Relaxed structures: Rb3PtO4

One point defect at a time was put into Rb3PtO4: O vacancy; Rb vacancy (8-fold site). The perfect cell has 32 atoms. Its lattice was held, and the atoms relaxed.

Rb3PtO4 (I4/mmm), relaxed in r2SCAN+rVV10:
{"group": "I4/mmm", "cell": {"a": 6.521, "c": 7.164}, "sites": [["O", "8h", 0.2037, 0.2037, 0.5], ["Pt", "2b", 0, 0, 0.5], ["Rb", "2a", 0, 0, 0], ["Rb", "4d", 0, 0.5, 0.25]]}

A neutral O vacancy in Rb3PtO4 (I4/mmm), 32-atom cell, relaxed in r2SCAN:
{"group": "Imm2", "cell": {"a": 9.27, "b": 14.607, "c": 9.27}, "sites": [["O", "2a", 0, 0, 0.2924], ["O", "2a", 0, 0, 0.7032], ["O", "2b", 0, 0.5, 0.7352], ["O", "4c", 0.1736, 0.5, 0.4494], ["O", "4c", 0.2049, 0, 0.4994], ["O", "4d", 0, 0.2492, 0.7967], ["O", "4d", 0, 0.2619, 0.2056], ["O", "8e", 0.2041, 0.2489, 0.0011], ["Pt", "2a", 0, 0, 0.4981], ["Pt", "2b", 0, 0.5, 0.5402], ["Pt", "4d", 0, 0.252, 0.0015], ["Rb", "2a", 0, 0, 0.9961], ["Rb", "2b", 0, 0.5, 0.0237], ["Rb", "4d", 0, 0.265, 0.4994], ["Rb", "8e", 0.2316, 0.1319, 0.738], ["Rb", "8e", 0.2401, 0.13, 0.2637]]}

A neutral O vacancy in Rb3PtO4 (I4/mmm), 32-atom cell, relaxed in PBEsol:
{"group": "Imm2", "cell": {"a": 9.205, "b": 14.542, "c": 9.205}, "sites": [["O", "2a", 0, 0, 0.734], ["O", "2b", 0, 0.5, 0.2915], ["O", "2b", 0, 0.5, 0.7047], ["O", "4c", 0.1742, 0, 0.4454], ["O", "4c", 0.2063, 0.5, 0.4995], ["O", "4d", 0, 0.2392, 0.2076], ["O", "4d", 0, 0.2505, 0.7962], ["O", "8e", 0.2054, 0.2515, 0.0018], ["Pt", "2a", 0, 0, 0.5375], ["Pt", "2b", 0, 0.5, 0.4984], ["Pt", "4d", 0, 0.2484, 0.0022], ["Rb", "2a", 0, 0, 0.0211], ["Rb", "2b", 0, 0.5, 0.9964], ["Rb", "4d", 0, 0.2326, 0.5001], ["Rb", "8e", 0.2307, 0.3677, 0.7371], ["Rb", "8e", 0.2395, 0.3695, 0.2657]]}

A neutral O vacancy in Rb3PtO4 (I4/mmm), 32-atom cell, relaxed in r2SCAN+rVV10:
{"group": "Imm2", "cell": {"a": 9.222, "b": 14.328, "c": 9.222}, "sites": [["O", "2a", 0, 0, 0.7395], ["O", "2b", 0, 0.5, 0.2909], ["O", "2b", 0, 0.5, 0.7036], ["O", "4c", 0.1751, 0, 0.4538], ["O", "4c", 0.2057, 0.5, 0.4988], ["O", "4d", 0, 0.2363, 0.2054], ["O", "4d", 0, 0.2511, 0.7949], ["O", "8e", 0.2049, 0.2509, 0.0002], ["Pt", "2a", 0, 0, 0.5437], ["Pt", "2b", 0, 0.5, 0.4975], ["Pt", "4d", 0, 0.2475, 0.0005], ["Rb", "2a", 0, 0, 0.0288], ["Rb", "2b", 0, 0.5, 0.9959], ["Rb", "4d", 0, 0.2383, 0.4986], ["Rb", "8e", 0.2327, 0.3687, 0.7388], ["Rb", "8e", 0.2408, 0.3705, 0.2611]]}

A neutral Rb vacancy (8-fold site) in Rb3PtO4 (I4/mmm), 32-atom cell, relaxed in r2SCAN:
{"group": "I-42m", "cell": {"a": 9.27, "c": 14.607}, "sites": [["O", "16j", 0.0416, 0.2444, 0.877], ["O", "16j", 0.0555, 0.2587, 0.3657], ["Pt", "8i", 0.2437, 0.2437, 0.871], ["Rb", "2a", 0, 0, 0], ["Rb", "4c", 0, 0.5, 0], ["Rb", "4d", 0, 0.5, 0.25], ["Rb", "4e", 0, 0, 0.2574], ["Rb", "8i", 0.2393, 0.2393, 0.6129]]}

A neutral Rb vacancy (8-fold site) in Rb3PtO4 (I4/mmm), 32-atom cell, relaxed in PBEsol:
{"group": "I-42m", "cell": {"a": 9.205, "c": 14.542}, "sites": [["O", "16j", 0.0408, 0.2449, 0.8784], ["O", "16j", 0.0538, 0.2584, 0.3641], ["Pt", "8i", 0.2441, 0.2441, 0.8711], ["Rb", "2a", 0, 0, 0], ["Rb", "4c", 0, 0.5, 0], ["Rb", "4d", 0, 0.5, 0.25], ["Rb", "4e", 0, 0, 0.2565], ["Rb", "8i", 0.2396, 0.2396, 0.6129]]}

A neutral Rb vacancy (8-fold site) in Rb3PtO4 (I4/mmm), 32-atom cell, relaxed in r2SCAN+rVV10:
{"group": "I-42m", "cell": {"a": 9.222, "c": 14.328}, "sites": [["O", "16j", 0.0403, 0.2441, 0.8757], ["O", "16j", 0.0549, 0.2587, 0.3671], ["Pt", "8i", 0.2434, 0.2434, 0.8709], ["Rb", "2a", 0, 0, 0], ["Rb", "4c", 0, 0.5, 0], ["Rb", "4d", 0, 0.5, 0.25], ["Rb", "4e", 0, 0, 0.2587], ["Rb", "8i", 0.2392, 0.2392, 0.6131]]}
